Relaxed structures: Y8Pt3PSe4

One point defect at a time was put into Y8Pt3PSe4: Y vacancy (next to 3 Pt and 3 Se); P-on-Pt antisite; Pt interstitial. The perfect cell has 32 atoms. Its lattice was held, and the atoms relaxed.

Y8Pt3PSe4 (R-3m), relaxed in PBEsol:
{"group": "R-3m", "cell": {"a": 7.956, "c": 20.488}, "sites": [["P", "3b", 0, 0, 0.5], ["Pt", "9d", 0, 0.5, 0.5], ["Se", "3a", 0, 0, 0], ["Se", "9e", 0, 0.5, 0], ["Y", "6c", 0, 0, 0.2448], ["Y", "18h", 0, 0.5, 0.7546]]}

A neutral Y vacancy (next to 3 Pt and 3 Se) in Y8Pt3PSe4 (R-3m), 32-atom cell, relaxed in PBEsol:
{"group": "R3m", "cell": {"a": 7.956, "c": 40.976}, "sites": [["P", "3a", 0, 0, 0.2512], ["P", "3a", 0, 0, 0.7512], ["Pt", "9b", 0.168, 0.336, 0.0841], ["Pt", "9b", 0.2116, 0.4232, 0.577], ["Se", "3a", 0, 0, 0.0005], ["Se", "3a", 0, 0, 0.5023], ["Se", "9b", 0.0047, 0.5023, 0.5032], ["Se", "9b", 0.1725, 0.345, 0.3309], ["Y", "3a", 0, 0, 0.1247], ["Y", "3a", 0, 0, 0.3771], ["Y", "3a", 0, 0, 0.6152], ["Y", "9b", 0.0003, 0.5001, 0.8792], ["Y", "9b", 0.0005, 0.5002, 0.3782], ["Y", "9b", 0.0018, 0.5009, 0.6225], ["Y", "9b", 0.1677, 0.3355, 0.4581]]}

A neutral P-on-Pt antisite in Y8Pt3PSe4 (R-3m), 32-atom cell, relaxed in PBEsol:
{"group": "C2/m", "cell": {"a": 13.78, "b": 7.956, "c": 14.41, "beta": 108.59}, "sites": [["P", "2a", 0, 0, 0], ["P", "2b", 0, 0.5, 0], ["P", "2c", 0, 0, 0.5], ["Pt", "2d", 0, 0.5, 0.5], ["Pt", "4e", 0.25, 0.25, 0], ["Pt", "4f", 0.25, 0.25, 0.5], ["Se", "4i", 0.2489, 0, 0.2479], ["Se", "4i", 0.2499, 0.5, 0.2475], ["Se", "8j", 0.0001, 0.2481, 0.2477], ["Y", "4i", 0.1269, 0.5, 0.8823], ["Y", "4i", 0.1269, 0, 0.8831], ["Y", "4i", 0.1274, 0, 0.3815], ["Y", "4i", 0.1278, 0.5, 0.3826], ["Y", "8j", 0.1202, 0.2492, 0.1157], ["Y", "8j", 0.1233, 0.2498, 0.6195]]}

A neutral Pt interstitial in Y8Pt3PSe4 (R-3m), 32-atom cell, relaxed in PBEsol:
33
Lattice="-3.978 6.8901 0 7.956 0 0 -3.978 2.2967 -13.6588" pbc="T T T"
Se 0.006 2.295 -13.579
Se 3.961 2.307 -13.612
Se 1.994 5.737 -13.579
Se -2.052 5.778 -13.615
Y 0.002 4.592 -11.875
Y -3.954 4.572 -11.802
Y -5.917 8.009 -11.838
Y -1.958 8.029 -11.802
Pt -1.864 3.379 -10.287
Pt 0.119 6.815 -10.287
Pt 1.978 3.451 -10.229
P -3.911 6.851 -10.215
Y 4.093 2.23 -8.807
Y -1.833 5.651 -8.757
Y 0.087 2.224 -8.6
Y 2.095 5.702 -8.6
Se -3.697 4.451 -6.993
Se -1.725 7.866 -6.993
Se 0.084 4.545 -6.786
Se -5.921 8.012 -6.831
Y 2.254 3.292 -5.535
Y -3.763 6.766 -5.503
Y -1.763 3.341 -4.829
Y 0.203 6.746 -4.829
Pt -0.082 1.644 -3.43
P 3.975 2.299 -3.401
Pt -2.133 5.825 -3.43
Pt 2.513 6.139 -3.43
Pt 1.65 3.641 -3.098
Y 2.007 1.155 -1.676
Y 3.981 4.575 -1.676
Y -0.253 4.74 -1.704
Y 5.845 1.219 -1.645
